Monoclinic ZrTa3SiGe3Te4 from first principles

This crystal was derived from TaSiTe (P4/nmm) by replacing 25% of the Ta by Zr in an ordered pattern, then replacing 75% of the Si by Ge in an ordered pattern.

Structure relaxed by r2SCAN+D3(BJ) in a DFT program. Relaxed separately: the hybrid HSE06+D3(BJ) and rVV10.

Computing times, on virtual CPUs of a shared AMD EPYC server
Method | k-points | One run
r2SCAN+D3(BJ) | 6×6×6 | 2.2 min on 2 CPUs
rVV10 | 6×6×6 | 2.6 min on 1 CPU
HSE12s | 6×6×6 | 3.1 min on 12 CPUs
HSE06+D3(BJ) | 6×6×6 | 80 s on 12 CPUs
One run is the wall time to compute the 12-atom cell from scratch, at fixed geometry with those k-points, plus any analysis of its bands, orbitals and charges, which differs between methods.

HSE06+D3(BJ): In tests on layered crystals, this functional made a layer's own lattice about 1% too small, and put the layers about 3% too close. HSE06+D3(BJ) tends to make a metal's bands too wide and its moments too large, so a GGA is often nearer to measurement. The density of states is a broadened average over interpolated bands, and can be 20% or more from the value at the Fermi level itself.

Property | r2SCAN+D3(BJ) | HSE06+D3(BJ) | rVV10
Formation energy (eV/atom) | −0.458 | −0.532 | −0.285
Volume per atom (Å³) | 21.88 | 20.27 | 22.96
Bulk modulus (GPa) | n/a | n/a | 52
Density of states within 0.4 eV of E_F (states/eV per atom) | 0.38 | 0.33 | 0.43
Shear modulus (GPa) | n/a | n/a | 29

It has no band gap in r2SCAN+D3(BJ), and the states at the Fermi level are mainly Ta d. It has none in HSE12s or HSE06+D3(BJ) either.

At 0 K, r2SCAN+D3(BJ) finds no imaginary vibration at the zone centre.

The crystal is monoclinic (Cm). Its primitive cell in POSCAR format:
ZrTa3SiGe3Te4
1.0
-5.109 -0.0001 -0.0009
-0.0001 -5.109 0.0009
2.5562 2.553 10.06
Ge Si Te Zr Ta
3 1 4 1 3
Direct
0.9984 0.9985 0.9974
0.4989 0.499 0.9974
0.9993 0.4973 0.9966
0.4961 0.0008 0.9969
0.0786 0.0846 0.6632
0.5841 0.5789 0.663
0.4188 0.9178 0.341
0.9232 0.4222 0.341
0.8502 0.8568 0.207
0.352 0.3428 0.1948
0.6442 0.1446 0.8008
0.1562 0.6566 0.8008